Relaxed structures: Al5P3As2

A uniaxial stress strained Al5P3As2 along [0001]. Positive strain is tensile. Indices refer to the conventional cell of the ordered crystal (R3m). On the cubic axes of the simpler crystal in which P and As aren't told apart, [0001] is of the type <111>. The atoms and the rest of the lattice relaxed, so that the only stress is the imposed one.

Al5P3As2 (R3m), -1% uniaxial strain along [0001], relaxed in PBE:
{"group": "R3m", "cell": {"a": 3.964, "c": 47.974}, "sites": [["Al", "3a", 0, 0, 0.0001], ["Al", "3a", 0, 0, 0.1993], ["Al", "3a", 0, 0, 0.4025], ["Al", "3a", 0, 0, 0.5977], ["Al", "3a", 0, 0, 0.8009], ["As", "3a", 0, 0, 0.3512], ["As", "3a", 0, 0, 0.9488], ["P", "3a", 0, 0, 0.1498], ["P", "3a", 0, 0, 0.5482], ["P", "3a", 0, 0, 0.7514]]}

Al5P3As2 (R3m), +1% uniaxial strain along [0001], relaxed in PBE:
{"group": "R3m", "cell": {"a": 3.948, "c": 48.943}, "sites": [["Al", "3a", 0, 0, 0.1991], ["Al", "3a", 0, 0, 0.4023], ["Al", "3a", 0, 0, 0.5975], ["Al", "3a", 0, 0, 0.8007], ["Al", "3a", 0, 0, 0.9999], ["As", "3a", 0, 0, 0.3514], ["As", "3a", 0, 0, 0.9491], ["P", "3a", 0, 0, 0.1501], ["P", "3a", 0, 0, 0.5485], ["P", "3a", 0, 0, 0.7516]]}

Al5P3As2 (R3m), +2% uniaxial strain along [0001], relaxed in PBE:
{"group": "R3m", "cell": {"a": 3.941, "c": 49.427}, "sites": [["Al", "3a", 0, 0, 0.199], ["Al", "3a", 0, 0, 0.4022], ["Al", "3a", 0, 0, 0.5974], ["Al", "3a", 0, 0, 0.8006], ["Al", "3a", 0, 0, 0.9998], ["As", "3a", 0, 0, 0.3515], ["As", "3a", 0, 0, 0.9491], ["P", "3a", 0, 0, 0.1502], ["P", "3a", 0, 0, 0.5486], ["P", "3a", 0, 0, 0.7517]]}

Al5P3As2 (R3m), +2% uniaxial strain along [0001], other dimensions held, relaxed in PBE:
{"group": "R3m", "cell": {"a": 3.956, "c": 49.427}, "sites": [["Al", "3a", 0, 0, 0.0002], ["Al", "3a", 0, 0, 0.1994], ["Al", "3a", 0, 0, 0.4026], ["Al", "3a", 0, 0, 0.5978], ["Al", "3a", 0, 0, 0.801], ["As", "3a", 0, 0, 0.0509], ["As", "3a", 0, 0, 0.6485], ["P", "3a", 0, 0, 0.2483], ["P", "3a", 0, 0, 0.4515], ["P", "3a", 0, 0, 0.8499]]}
